Relaxed structures: Mn2CuGe

One point defect at a time was put into Mn2CuGe: Cu-on-Mn antisite; Mn-on-Ge antisite; H interstitial. The perfect cell has 32 atoms. Its lattice was held, and the atoms relaxed.

Mn2CuGe (P4/mmm), spin-polarized, relaxed in r2SCAN:
{"group": "P4/mmm", "cell": {"a": 3.78, "c": 3.691}, "sites": [["Cu", "1a", 0, 0, 0], ["Ge", "1c", 0.5, 0.5, 0], ["Mn", "2e", 0, 0.5, 0.5]]}

Mn2CuGe (P4/mmm), spin-polarized, relaxed in PBEsol:
{"group": "P4/mmm", "cell": {"a": 3.679, "c": 3.592}, "sites": [["Cu", "1a", 0, 0, 0], ["Ge", "1c", 0.5, 0.5, 0], ["Mn", "2e", 0, 0.5, 0.5]]}

Mn2CuGe (P4/mmm), spin-polarized, relaxed in r2SCAN+rVV10:
{"group": "P4/mmm", "cell": {"a": 3.75, "c": 3.67}, "sites": [["Cu", "1a", 0, 0, 0], ["Ge", "1c", 0.5, 0.5, 0], ["Mn", "2e", 0, 0.5, 0.5]]}

A neutral Cu-on-Mn antisite in Mn2CuGe (P4/mmm), 32-atom cell, spin-polarized, relaxed in r2SCAN:
{"group": "Immm", "cell": {"a": 7.56, "b": 7.56, "c": 14.764}, "sites": [["Cu", "2a", 0, 0, 0], ["Cu", "8m", 0.243, 0, 0.1232], ["Cu", "8m", 0.2479, 0, 0.3743], ["Ge", "8l", 0, 0.2506, 0.3758], ["Ge", "8l", 0, 0.2554, 0.1264], ["Mn", "2b", 0, 0.5, 0.5], ["Mn", "2c", 0, 0, 0.5], ["Mn", "2d", 0, 0.5, 0], ["Mn", "4i", 0, 0, 0.2491], ["Mn", "4j", 0, 0.5, 0.2539], ["Mn", "8k", 0.25, 0.25, 0.25], ["Mn", "8n", 0.2447, 0.2476, 0]]}

A neutral Cu-on-Mn antisite in Mn2CuGe (P4/mmm), 32-atom cell, spin-polarized, relaxed in PBEsol:
{"group": "Immm", "cell": {"a": 7.357, "b": 7.357, "c": 14.368}, "sites": [["Cu", "2a", 0, 0, 0], ["Cu", "8m", 0.2452, 0, 0.1244], ["Cu", "8m", 0.2494, 0.5, 0.1254], ["Ge", "8l", 0, 0.25, 0.3761], ["Ge", "8l", 0, 0.2542, 0.1268], ["Mn", "2b", 0, 0.5, 0.5], ["Mn", "2c", 0, 0, 0.5], ["Mn", "2d", 0, 0.5, 0], ["Mn", "4i", 0, 0, 0.2516], ["Mn", "4j", 0, 0.5, 0.2538], ["Mn", "8k", 0.25, 0.25, 0.25], ["Mn", "8n", 0.2481, 0.251, 0]]}

A neutral Mn-on-Ge antisite in Mn2CuGe (P4/mmm), 32-atom cell, spin-polarized, relaxed in r2SCAN:
{"group": "I4/mmm", "cell": {"a": 7.56, "c": 14.764}, "sites": [["Cu", "8f", 0.25, 0.25, 0.25], ["Cu", "8h", 0.2478, 0.2478, 0.5], ["Ge", "2a", 0, 0, 0], ["Ge", "4c", 0, 0.5, 0], ["Ge", "4d", 0, 0.5, 0.25], ["Ge", "4e", 0, 0, 0.2513], ["Mn", "2b", 0, 0, 0.5], ["Mn", "16n", 0, 0.2486, 0.126], ["Mn", "16n", 0, 0.2508, 0.3742]]}

A neutral Mn-on-Ge antisite in Mn2CuGe (P4/mmm), 32-atom cell, spin-polarized, relaxed in PBEsol (doubtful):
{"group": "I4/mmm", "cell": {"a": 7.357, "c": 14.368}, "sites": [["Cu", "8f", 0.25, 0.25, 0.25], ["Cu", "8h", 0.2472, 0.2472, 0.5], ["Ge", "2a", 0, 0, 0], ["Ge", "4c", 0, 0.5, 0], ["Ge", "4d", 0, 0.5, 0.25], ["Ge", "4e", 0, 0, 0.2516], ["Mn", "2b", 0, 0, 0.5], ["Mn", "16n", 0, 0.2483, 0.3765], ["Mn", "16n", 0, 0.2502, 0.1251]]}

A neutral H interstitial in Mn2CuGe (P4/mmm), 32-atom cell, spin-polarized, relaxed in r2SCAN:
{"group": "I4/mmm", "cell": {"a": 7.56, "c": 14.764}, "sites": [["Cu", "4e", 0, 0, 0.1248], ["Cu", "4e", 0, 0, 0.3707], ["Cu", "8g", 0, 0.5, 0.1251], ["Ge", "16m", 0.2493, 0.2493, 0.1248], ["H", "2b", 0, 0, 0.5], ["Mn", "8i", 0, 0.2516, 0], ["Mn", "8j", 0, 0.2504, 0.5], ["Mn", "16n", 0, 0.2505, 0.2503]]}

A neutral H interstitial in Mn2CuGe (P4/mmm), 32-atom cell, spin-polarized, relaxed in PBEsol:
{"group": "I4/mmm", "cell": {"a": 7.357, "c": 14.368}, "sites": [["Cu", "4e", 0, 0, 0.1249], ["Cu", "4e", 0, 0, 0.3705], ["Cu", "8g", 0, 0.5, 0.1252], ["Ge", "16m", 0.249, 0.249, 0.1252], ["H", "2b", 0, 0, 0.5], ["Mn", "8i", 0, 0.2503, 0], ["Mn", "8j", 0, 0.2518, 0.5], ["Mn", "16n", 0, 0.2507, 0.25]]}

A neutral H interstitial in Mn2CuGe (P4/mmm), 32-atom cell, spin-polarized, relaxed in r2SCAN+rVV10:
{"group": "I4/mmm", "cell": {"a": 7.499, "c": 14.678}, "sites": [["Cu", "4e", 0, 0, 0.1249], ["Cu", "4e", 0, 0, 0.371], ["Cu", "8g", 0, 0.5, 0.1251], ["Ge", "16m", 0.2492, 0.2492, 0.125], ["H", "2b", 0, 0, 0.5], ["Mn", "8i", 0, 0.2513, 0], ["Mn", "8j", 0, 0.2509, 0.5], ["Mn", "16n", 0, 0.2505, 0.2503]]}
